Computed properties of AgAuP2O4 (Pm)

This crystal was modelled from AuPS2 (Pm) by replacing S by O, then making a 1 + 1 superlattice of Au and Ag (100) planes (on the ordered crystal's own axes).

How was it computed?
HSE06+D3: hybrid DFT (VASP), gave the structure
r2SCAN+D3(BJ): meta-GGA DFT (VASP), relaxed for itself

Computing times, on virtual CPUs of a shared Intel Xeon server
Method | k-points | One run
HSE06+D3 (VASP) | 6×3×2 | not given
r2SCAN+D3(BJ) (VASP) | 9×5×3 | not given
MS2 (GPAW) | 9×5×3 | 6.2 min on 4 CPUs
HLE17 (VASP) | 9×5×3 | not given
RPA@r2SCAN (VASP) | n/a | not given
One run is the wall time to compute the 8-atom cell from scratch, at fixed geometry with those k-points, plus any analysis of its bands, orbitals and charges, which differs between methods. Semilocal runs correct the energies, forces and stresses of HSE06+D3 (VASP) for a coarse k-mesh, and a single run's time leaves them out. The RPA's time for a cell covers about twenty starts of its program, on the primitive cell and several k-meshes, which count as one run.

The formation energy's elemental references include orthorhombic P. HSE06+D3 (VASP): In tests on layered crystals, this functional mostly had a layer's own lattice within 1%, but put the layers 2 to 3% too far apart. The HSE06+D3 k-mesh is coarse, which can put its gap about 0.05 eV off.

What does the calculation predict?
Property | Method and value
Band gap (eV) | HSE06+D3 gives 1.16, r2SCAN+D3(BJ) gives 0.54
Formation energy (eV/atom) | r2SCAN+D3(BJ) gives −1.220
Volume per atom (Å³) | HSE06+D3 gives 15.56, r2SCAN+D3(BJ) gives 14.80
Harmonic-mean electron mass (m_e) | r2SCAN+D3(BJ) gives 0.783

In HSE06+D3 the gap is indirect. Local-orbital LDA in the program SIESTA disagrees on the band gap, giving 0.14 eV. LDA in the program Quantum ESPRESSO disagrees on the band gap, giving 0.22 eV. The machine-learned potential MACE-MPA-0+D3(BJ) has no result, as it relaxes the crystal to another structure.

What is known of its stability?
The RPA's numerical error is about 5 meV per atom in a crystal with a clear gap and 15 in one without, or at times three times that, so it doesn't resolve smaller differences. In RPA@r2SCAN (VASP), at the HSE06+D3 geometry, this crystal's formation energy from the elements is −1.120 eV/atom.

Where are the atoms?
The crystal is monoclinic (Pm). Its primitive cell in JSON:
{"lattice_angstrom": [[0.0, -2.7337, 0.0], [-5.3088, 0.0, -0.2371], [-2.1362, 0.0, -8.6748]], "species": ["P", "P", "O", "O", "O", "O", "Ag", "Au"], "fractional": [[0.0, 0.6472, 0.9362], [0.0, 0.6126, 0.4385], [0.0, 0.3586, 0.5656], [0.0, 0.3839, 0.0551], [0.5, 0.6497, 0.8283], [0.5, 0.601, 0.3318], [0.0, 0.0034, 0.5068], [0.0, 0.0218, 0.0034]]}